Relaxed structures: MgTiO3

In MgTiO3, one Ti atom in 8 was replaced by Zr, In or Bi. All runs used one cell of 40 atoms, in which the atoms and the lattice relaxed.

MgTiO3 (R-3), relaxed in r2SCAN+D3(BJ):
{"group": "R-3", "cell": {"a": 5.038, "c": 13.812}, "sites": [["Mg", "6c", 0, 0, 0.1454], ["O", "18f", 0.018, 0.6467, 0.9198], ["Ti", "6c", 0, 0, 0.356]]}

Zr substituting for Ti in MgTiO3 (R-3), 1 in 8, relaxed in r2SCAN:
{"group": "R3", "cell": {"a": 10.182, "c": 13.91}, "sites": [["Mg", "3a", 0, 0, 0.1433], ["Mg", "3a", 0, 0, 0.8545], ["Mg", "9b", 0.0011, 0.5004, 0.8549], ["Mg", "9b", 0.1675, 0.3373, 0.4795], ["O", "9b", 0.0058, 0.1809, 0.0786], ["O", "9b", 0.0086, 0.6847, 0.0792], ["O", "9b", 0.0125, 0.1579, 0.7467], ["O", "9b", 0.0194, 0.8447, 0.5861], ["O", "9b", 0.0203, 0.3442, 0.587], ["O", "9b", 0.1579, 0.6765, 0.5865], ["O", "9b", 0.1636, 0.1488, 0.2518], ["O", "9b", 0.1641, 0.4762, 0.0824], ["Ti", "3a", 0, 0, 0.6442], ["Ti", "9b", 0.0006, 0.5016, 0.3563], ["Ti", "9b", 0.0055, 0.5008, 0.644], ["Zr", "3a", 0, 0, 0.3594]]}

Zr substituting for Ti in MgTiO3 (R-3), 1 in 8, relaxed in PBEsol:
{"group": "R3", "cell": {"a": 10.174, "c": 13.887}, "sites": [["Mg", "3a", 0, 0, 0.1429], ["Mg", "3a", 0, 0, 0.855], ["Mg", "9b", 0.0011, 0.5004, 0.8554], ["Mg", "9b", 0.1677, 0.3372, 0.479], ["O", "9b", 0.0059, 0.1815, 0.0785], ["O", "9b", 0.0088, 0.6854, 0.0791], ["O", "9b", 0.013, 0.1579, 0.7466], ["O", "9b", 0.0199, 0.8451, 0.5863], ["O", "9b", 0.0209, 0.3446, 0.5871], ["O", "9b", 0.1574, 0.6766, 0.5866], ["O", "9b", 0.1635, 0.1481, 0.2519], ["O", "9b", 0.1647, 0.4763, 0.0822], ["Ti", "3a", 0, 0, 0.6444], ["Ti", "9b", 0.0006, 0.5017, 0.356], ["Ti", "9b", 0.0055, 0.5007, 0.6443], ["Zr", "3a", 0, 0, 0.359]]}

Zr substituting for Ti in MgTiO3 (R-3), 1 in 8, relaxed in r2SCAN+D3(BJ):
{"group": "R3", "cell": {"a": 10.151, "c": 13.84}, "sites": [["Mg", "3a", 0, 0, 0.1436], ["Mg", "3a", 0, 0, 0.8545], ["Mg", "9b", 0.0012, 0.5004, 0.8549], ["Mg", "9b", 0.1677, 0.3374, 0.4794], ["O", "9b", 0.006, 0.1808, 0.0788], ["O", "9b", 0.009, 0.6847, 0.0793], ["O", "9b", 0.0123, 0.1577, 0.7468], ["O", "9b", 0.0192, 0.8444, 0.5859], ["O", "9b", 0.0202, 0.3439, 0.5868], ["O", "9b", 0.1583, 0.6768, 0.5863], ["O", "9b", 0.1634, 0.1489, 0.2516], ["O", "9b", 0.1635, 0.4759, 0.0824], ["Ti", "3a", 0, 0, 0.6441], ["Ti", "9b", 0.0005, 0.5015, 0.3563], ["Ti", "9b", 0.0055, 0.5008, 0.644], ["Zr", "3a", 0, 0, 0.3598]]}

Zr substituting for Ti in MgTiO3 (R-3), 1 in 8, relaxed in HSE06:
{"group": "R3", "cell": {"a": 10.161, "c": 13.901}, "sites": [["Mg", "3a", 0, 0, 0.1425], ["Mg", "3a", 0, 0, 0.8551], ["Mg", "9b", 0.0009, 0.5003, 0.8554], ["Mg", "9b", 0.1674, 0.3373, 0.4789], ["O", "9b", 0.0056, 0.1813, 0.078], ["O", "9b", 0.0083, 0.6852, 0.0787], ["O", "9b", 0.0132, 0.1581, 0.7462], ["O", "9b", 0.0199, 0.8454, 0.5867], ["O", "9b", 0.0208, 0.3449, 0.5874], ["O", "9b", 0.1573, 0.6764, 0.5869], ["O", "9b", 0.164, 0.1485, 0.2523], ["O", "9b", 0.165, 0.4763, 0.0821], ["Ti", "3a", 0, 0, 0.6449], ["Ti", "9b", 0.0007, 0.5017, 0.3556], ["Ti", "9b", 0.0057, 0.5009, 0.6447], ["Zr", "3a", 0, 0, 0.3584]]}

In substituting for Ti in MgTiO3 (R-3), 1 in 8, spin-polarized, relaxed in r2SCAN:
{"group": "R3", "cell": {"a": 10.181, "c": 13.943}, "sites": [["In", "3a", 0, 0, 0.358], ["Mg", "3a", 0, 0, 0.1465], ["Mg", "3a", 0, 0, 0.8547], ["Mg", "9b", 0.1662, 0.3339, 0.1888], ["Mg", "9b", 0.1682, 0.3374, 0.4793], ["O", "9b", 0.0068, 0.1815, 0.0788], ["O", "9b", 0.0076, 0.684, 0.0787], ["O", "9b", 0.0126, 0.1577, 0.7466], ["O", "9b", 0.0204, 0.8454, 0.5861], ["O", "9b", 0.021, 0.3456, 0.5873], ["O", "9b", 0.158, 0.4697, 0.0833], ["O", "9b", 0.1589, 0.677, 0.587], ["O", "9b", 0.1656, 0.1522, 0.2498], ["Ti", "3a", 0, 0, 0.644], ["Ti", "9b", 0.001, 0.5008, 0.3558], ["Ti", "9b", 0.0037, 0.5015, 0.644]]}

In substituting for Ti in MgTiO3 (R-3), 1 in 8, spin-polarized, relaxed in PBEsol:
{"group": "R3", "cell": {"a": 10.177, "c": 13.918}, "sites": [["In", "3a", 0, 0, 0.3587], ["Mg", "3a", 0, 0, 0.1463], ["Mg", "3a", 0, 0, 0.8552], ["Mg", "9b", 0.1662, 0.3341, 0.1894], ["Mg", "9b", 0.1684, 0.3375, 0.4788], ["O", "9b", 0.0066, 0.1818, 0.0785], ["O", "9b", 0.0077, 0.6846, 0.0786], ["O", "9b", 0.0132, 0.1575, 0.7465], ["O", "9b", 0.021, 0.846, 0.5862], ["O", "9b", 0.0218, 0.3461, 0.5873], ["O", "9b", 0.1578, 0.469, 0.0831], ["O", "9b", 0.1585, 0.6771, 0.5872], ["O", "9b", 0.166, 0.1519, 0.2496], ["Ti", "3a", 0, 0, 0.6444], ["Ti", "9b", 0.001, 0.501, 0.3555], ["Ti", "9b", 0.0039, 0.5012, 0.6444]]}

In substituting for Ti in MgTiO3 (R-3), 1 in 8, spin-polarized, relaxed in r2SCAN+D3(BJ):
{"group": "R3", "cell": {"a": 10.149, "c": 13.874}, "sites": [["In", "3a", 0, 0, 0.3583], ["Mg", "3a", 0, 0, 0.1466], ["Mg", "3a", 0, 0, 0.8547], ["Mg", "9b", 0.1661, 0.3338, 0.1889], ["Mg", "9b", 0.1685, 0.3375, 0.4793], ["O", "9b", 0.007, 0.1814, 0.079], ["O", "9b", 0.0079, 0.684, 0.0788], ["O", "9b", 0.0123, 0.1575, 0.7468], ["O", "9b", 0.0202, 0.8451, 0.5858], ["O", "9b", 0.0209, 0.3453, 0.5872], ["O", "9b", 0.1576, 0.4697, 0.0833], ["O", "9b", 0.1592, 0.6772, 0.5869], ["O", "9b", 0.1653, 0.1522, 0.2496], ["Ti", "3a", 0, 0, 0.6439], ["Ti", "9b", 0.0009, 0.5007, 0.3559], ["Ti", "9b", 0.0036, 0.5015, 0.644]]}

In substituting for Ti in MgTiO3 (R-3), 1 in 8, spin-polarized, relaxed in HSE06:
{"group": "R3", "cell": {"a": 10.157, "c": 13.948}, "sites": [["In", "3a", 0, 0, 0.3569], ["Mg", "3a", 0, 0, 0.1461], ["Mg", "3a", 0, 0, 0.8549], ["Mg", "9b", 0.1659, 0.3338, 0.1897], ["Mg", "9b", 0.1688, 0.831, 0.479], ["O", "9b", 0.0071, 0.6845, 0.0776], ["O", "9b", 0.0072, 0.1824, 0.0784], ["O", "9b", 0.0131, 0.1578, 0.7461], ["O", "9b", 0.0209, 0.8461, 0.5866], ["O", "9b", 0.0214, 0.3465, 0.5881], ["O", "9b", 0.1584, 0.4696, 0.0835], ["O", "9b", 0.1587, 0.6772, 0.5872], ["O", "9b", 0.1663, 0.1521, 0.2503], ["Ti", "3a", 0, 0, 0.6444], ["Ti", "9b", 0.0011, 0.5, 0.3551], ["Ti", "9b", 0.0043, 0.5031, 0.6443]]}

Bi substituting for Ti in MgTiO3 (R-3), 1 in 8, spin-polarized, relaxed in r2SCAN:
{"group": "R3", "cell": {"a": 10.243, "c": 13.916}, "sites": [["Bi", "3a", 0, 0, 0.3669], ["Mg", "3a", 0, 0, 0.1455], ["Mg", "3a", 0, 0, 0.8541], ["Mg", "9b", 0.002, 0.4999, 0.8564], ["Mg", "9b", 0.1709, 0.8291, 0.4796], ["O", "9b", 0.0034, 0.1772, 0.0781], ["O", "9b", 0.0092, 0.6852, 0.0783], ["O", "9b", 0.0148, 0.1578, 0.7461], ["O", "9b", 0.0192, 0.8454, 0.5846], ["O", "9b", 0.0229, 0.3459, 0.5869], ["O", "9b", 0.1478, 0.4608, 0.0832], ["O", "9b", 0.1592, 0.677, 0.586], ["O", "9b", 0.167, 0.1504, 0.2511], ["Ti", "3a", 0, 0, 0.6432], ["Ti", "9b", 0.0002, 0.5016, 0.3562], ["Ti", "9b", 0.0089, 0.5018, 0.6436]]}

Bi substituting for Ti in MgTiO3 (R-3), 1 in 8, spin-polarized, relaxed in PBEsol:
{"group": "R3", "cell": {"a": 10.238, "c": 13.896}, "sites": [["Bi", "3a", 0, 0, 0.3667], ["Mg", "3a", 0, 0, 0.1452], ["Mg", "3a", 0, 0, 0.8545], ["Mg", "9b", 0.0019, 0.4999, 0.8571], ["Mg", "9b", 0.1706, 0.8287, 0.4792], ["O", "9b", 0.0034, 0.1778, 0.0779], ["O", "9b", 0.0093, 0.6858, 0.0781], ["O", "9b", 0.0153, 0.1578, 0.746], ["O", "9b", 0.0198, 0.8459, 0.5848], ["O", "9b", 0.0236, 0.3463, 0.5871], ["O", "9b", 0.1477, 0.4602, 0.0832], ["O", "9b", 0.159, 0.6772, 0.5861], ["O", "9b", 0.1677, 0.15, 0.2509], ["Ti", "3a", 0, 0, 0.6435], ["Ti", "9b", 0.0004, 0.5017, 0.3559], ["Ti", "9b", 0.0094, 0.5019, 0.6439]]}

Bi substituting for Ti in MgTiO3 (R-3), 1 in 8, spin-polarized, relaxed in r2SCAN+D3(BJ):
{"group": "R3", "cell": {"a": 10.211, "c": 13.842}, "sites": [["Bi", "3a", 0, 0, 0.3677], ["Mg", "3a", 0, 0, 0.1459], ["Mg", "3a", 0, 0, 0.8541], ["Mg", "9b", 0.0023, 0.4999, 0.8565], ["Mg", "9b", 0.1706, 0.8287, 0.4796], ["O", "9b", 0.0036, 0.1771, 0.0784], ["O", "9b", 0.0089, 0.6571, 0.7451], ["O", "9b", 0.0145, 0.1577, 0.7462], ["O", "9b", 0.019, 0.8451, 0.5842], ["O", "9b", 0.0229, 0.3456, 0.5868], ["O", "9b", 0.1471, 0.4605, 0.0831], ["O", "9b", 0.1596, 0.6772, 0.5858], ["O", "9b", 0.1666, 0.1503, 0.2511], ["Ti", "3a", 0, 0, 0.6431], ["Ti", "9b", 0.0001, 0.5014, 0.3562], ["Ti", "9b", 0.0087, 0.5018, 0.6436]]}

Bi substituting for Ti in MgTiO3 (R-3), 1 in 8, spin-polarized, relaxed in HSE06:
{"group": "R3", "cell": {"a": 10.219, "c": 13.912}, "sites": [["Bi", "3a", 0, 0, 0.3657], ["Mg", "3a", 0, 0, 0.1446], ["Mg", "3a", 0, 0, 0.8546], ["Mg", "9b", 0.0017, 0.4999, 0.8569], ["Mg", "9b", 0.1707, 0.3417, 0.4792], ["O", "9b", 0.0033, 0.1776, 0.0773], ["O", "9b", 0.0089, 0.6856, 0.0777], ["O", "9b", 0.0153, 0.1581, 0.7457], ["O", "9b", 0.0196, 0.846, 0.5854], ["O", "9b", 0.0232, 0.3465, 0.5875], ["O", "9b", 0.1493, 0.4617, 0.0831], ["O", "9b", 0.1585, 0.6768, 0.5863], ["O", "9b", 0.1674, 0.1501, 0.2515], ["Ti", "3a", 0, 0, 0.644], ["Ti", "9b", 0.0003, 0.5016, 0.3555], ["Ti", "9b", 0.0092, 0.502, 0.6443]]}
